ZnAc2O4 (I4/mmm)

This crystal was built from MgAc2O4 (I4/mmm) by replacing Mg by Zn.

How was it computed?
Our DFT code relaxed the cell in r2SCAN, with our DFT code's soft PAW datasets, plane waves to 590 eV, Gaussian smearing of 0.1 eV. A copy was also relaxed with the hybrid HSE06 (our DFT code) and PBEsol (our DFT code).

Computing times, on virtual CPUs of a shared AMD EPYC server
Method | k-points | One run
r2SCAN (our DFT code) | 10×10×10 | 79 s on 1 CPU
PBEsol (our DFT code) | 10×10×10 | 75 s on 1 CPU
SCAN (VASP) | 10×10×10 | not given
HSE06 (our DFT code) | 10×10×10 | 55 s on 16 CPUs
One run is the wall time to compute the 7-atom cell from scratch, at fixed geometry with those k-points, plus any analysis of its bands, orbitals and charges, which differs between methods.

A machine-learned potential finds that this structure, once disturbed, distorts and gains at least 7 meV per atom. Spin-orbit coupling is left out of the properties listed below, though the crystal holds Ac.

What does the calculation predict?
Property | r2SCAN | HSE06 | PBEsol
Band gap (eV) | 1.25 | 2.39 | 0.73
Formation energy (eV/atom) | −3.016 | −2.828 | −2.797
Volume per atom (Å³) | 14.88 | 14.78 | 14.57
Bulk modulus (GPa) | n/a | 145 | 147
Harmonic-mean electron mass (m_e) | 0.494 | n/a | 0.486
Harmonic-mean hole mass (m_e) | 0.70 | n/a | 0.68

In r2SCAN the gap is indirect; the valence edge is mainly O p and Zn d; the conduction edge is mainly Ac d.

What is known of its stability?
At 0 K, r2SCAN finds no imaginary vibration at the zone centre, though the machine-learned potential MACE-MPA-0 finds it unstable, with imaginary vibration in a supercell of 28 atoms (down to 99i cm⁻¹).

Where are the atoms?
The crystal is tetragonal (I4/mmm). Its primitive cell in fractional coordinates:
a, b, c = 3.955, 3.955, 7.223 Å; α, β, γ = 105.89°, 74.11°, 90°
O 0.5 0 0
O 0 0.5 0
O 0.1777 0.8223 0.6445
O 0.8223 0.1777 0.3555
Zn 0 0 0
Ac 0.3634 0.6366 0.2732
Ac 0.6366 0.3634 0.7268

Zn has 6 O at 1.98 to 2.37 Å.